Computed properties of Pb2GeSiO8 (C2/m)

Pb2GeSiO8 was modelled from Sn2GeSiO8 (C2/m; itself made from SnO2 by substitution) by replacing Sn by Pb.

VASP relaxed the cell in PBE, with PBE PAW potentials (O, Si, Ge_d, Pb_d), a 520 eV cutoff, Gaussian smearing of 0.1 eV. That geometry also served for the hybrid HSE06@PBE (GPAW). A copy was also relaxed with the machine-learned potential PET-MAD-S 1.6.

Computing times, on virtual CPUs of a shared server
Method | k-points | One run
PBE (VASP) | 6×6×6 | not given
mBJ (VASP) | 6×6×6 | not given
HSE06@PBE (GPAW) | 3×3×4 | 4.3 min on 4 CPUs
PET-MAD-S 1.6 | n/a | under 1 s on 1 CPU
One run is the wall time to compute the 12-atom cell from scratch, at fixed geometry with those k-points, plus any analysis of its bands, orbitals and charges, which differs between methods.

The HSE06@PBE k-mesh misses a band edge, which was reached by a step of 0.37 eV along the PBE bands. Spin-orbit coupling is left out of the properties listed below, though the crystal holds Pb. A review of the runs doubts the band gap from HSE06@PBE (GPAW), as the step to a band edge, which was taken from another method's bands, may not hold here.

The crystal is monoclinic (C2/m). Its primitive cell in POSCAR format:
Pb2GeSiO8
1.0
4.7054 -3.1199 -0.056
4.7054 3.1199 -0.056
-0.0558 0 4.7592
O Si Ge Pb
8 1 1 2
Direct
0.3538 0.8241 0.8332
0.6462 0.1759 0.1668
0.8692 0.8692 0.7029
0.6374 0.6374 0.2717
0.8241 0.3538 0.8332
0.1759 0.6462 0.1668
0.3626 0.3626 0.7283
0.1308 0.1308 0.2971
0.5 0.5 0
0 0 0
0.5 0 0.5
0 0.5 0.5

Si has 6 O at 1.81 to 1.88 Å; Ge has 6 O at 1.85 to 2.02 Å; Pb has 6 O at 2.14 to 2.22 Å.

Band gap (eV): PBE gives 0.06, HSE06@PBE gives 0.29
Formation energy (eV/atom): PBE gives −1.321
Volume per atom (Å³): PBE gives 11.64, PET-MAD-S 1.6 gives 11.19
Bulk modulus (GPa): PET-MAD-S 1.6 gives 197

The PBE gap is so narrow that the bands may be crossed or inverted. mBJ in the program VASP disagrees on the band gap, giving 0.53 eV.

At 0 K, PET-MAD-S 1.6 finds no imaginary vibration in a supercell of 24 atoms.